EuNiPb3 (I4mm)

EuNiPb3 was built from EuNiGe3 (I4mm) by replacing Ge by Pb.

Structure relaxed by PBEsol in the program VASP. Also run on that structure: r2SCAN (VASP) and BEEF-vdW (VASP). Relaxed separately: the machine-learned potential PET-OMat-S.

Computing times, on virtual CPUs of a shared Intel Xeon server
Method | k-points | One run
PBEsol (VASP) | 10×10×10 | 2.4 min on 12 CPUs
BEEF-vdW (VASP) | 10×10×10 | 15 min on 4 CPUs
r2SCAN (VASP) | 10×10×10 | 11 min on 12 CPUs
PET-OMat-S | n/a | under 1 s on 1 CPU
One run is the wall time to compute the 5-atom cell from scratch, at fixed geometry with those k-points, plus any analysis of its bands, orbitals and charges, which differs between methods.

PBEsol: Without U the 4f levels lie too near the Fermi level. r2SCAN: Without U the 4f levels lie too near the Fermi level. BEEF-vdW: Without U the 4f levels lie too near the Fermi level. BEEF-vdW is a GGA with nonlocal correlation for dispersion forces, fitted with surface chemistry in mind. The density of states is a broadened average over interpolated bands, and can be 20% or more from the value at the Fermi level itself. The spins were started parallel, and another order may lie lower. A review of the runs doubts the density of states from PBEsol (VASP), as the average over energy may be far from the value at the Fermi level itself, and can even change the other way.

The crystal is tetragonal (I4mm). Its primitive cell in POSCAR format:
EuNiPb3
1.0
-4.8722 0 0
0 4.8722 0
2.4361 -2.4361 -5.4294
Ni Pb Eu
1 3 1
Direct
0.6676 0.6676 0.3351
0.4371 0.4371 0.8742
0.7449 0.2449 0.4897
0.2449 0.7449 0.4897
0.9883 0.9883 0.9767

Property | Method and value
Formation energy (eV/atom) | PBEsol gives −0.249, PET-OMat-S gives −0.225
Spin moment per atom (μB) | PBEsol gives 1.39, r2SCAN gives 1.40, BEEF-vdW gives 1.40
Volume per atom (Å³) | PBEsol gives 25.78, PET-OMat-S gives 27.46
Bulk modulus (GPa) | PET-OMat-S gives 48
Density of states at E_F (states/eV per atom) | PBEsol gives 0.70, r2SCAN gives 0.46, BEEF-vdW gives 0.45

It has no band gap in PBEsol, and the states at the Fermi level are mainly Eu f.

At 0 K, PET-OMat-S finds no imaginary vibration in a supercell of 40 atoms.